Relaxed structures: Ba2AgO4

Films of Ba2AgO4 were cut with (001) or (100) faces. Each has the bulk's composition, and bare surfaces. Indices refer to the conventional cell of the ordered crystal (I4/mmm). The in-plane lattice was held at the bulk's, and all atoms relaxed.

The (100) surface of Ba2AgO4 (I4/mmm), 10.3 Å film, relaxed in r2SCAN:
35
Lattice="13.0532 0 0 0 4.1639 0 0 0 21.2713" pbc="T T F"
O 0 0 6.439
Ag 6.527 2.082 6.477
O 6.527 0 6.645
O 4.469 2.082 6.621
O 8.584 2.082 6.621
Ba 1.966 2.082 6.651
Ba 11.087 2.082 6.651
Ag 0 0 8.496
O 2.041 0 8.474
Ba 4.711 0 8.519
Ba 8.342 0 8.519
O 11.012 0 8.474
O 0 2.082 8.526
O 6.527 2.082 8.614
O 0 0 10.636
O 6.527 0 10.636
Ba 1.855 2.082 10.636
O 4.468 2.082 10.636
Ag 6.527 2.082 10.636
O 8.585 2.082 10.636
Ba 11.198 2.082 10.636
O 0 2.082 12.745
O 6.527 2.082 12.657
Ag 0 0 12.776
O 2.041 0 12.797
Ba 4.711 0 12.752
Ba 8.342 0 12.752
O 11.012 0 12.797
O 6.527 0 14.626
Ba 1.966 2.082 14.62
Ba 11.087 2.082 14.62
O 4.469 2.082 14.651
O 8.584 2.082 14.651
O 0 0 14.833
Ag 6.527 2.082 14.795

The (100) surface of Ba2AgO4 (I4/mmm), 10.3 Å film, relaxed in PBEsol:
35
Lattice="12.8849 0 0 0 4.1357 0 0 0 21.2713" pbc="T T F"
Ag 6.442 2.068 6.41
O 0 0 6.455
O 4.413 2.068 6.607
O 8.472 2.068 6.607
O 6.442 0 6.654
Ba 1.93 2.068 6.683
Ba 10.955 2.068 6.683
Ag 0 0 8.509
O 2.037 0 8.483
Ba 4.665 0 8.53
Ba 8.22 0 8.53
O 10.848 0 8.483
O 0 2.068 8.545
O 6.442 2.068 8.652
O 0 0 10.636
O 6.442 0 10.636
Ba 1.837 2.068 10.636
O 4.388 2.068 10.636
Ag 6.442 2.068 10.636
O 8.497 2.068 10.636
Ba 11.048 2.068 10.636
O 6.442 2.068 12.62
Ba 4.665 0 12.742
Ba 8.22 0 12.742
O 0 2.068 12.727
Ag 0 0 12.763
O 2.037 0 12.788
O 10.848 0 12.788
O 6.442 0 14.617
Ba 1.93 2.068 14.588
Ba 10.955 2.068 14.588
O 4.413 2.068 14.664
O 8.472 2.068 14.664
O 0 0 14.816
Ag 6.442 2.068 14.861
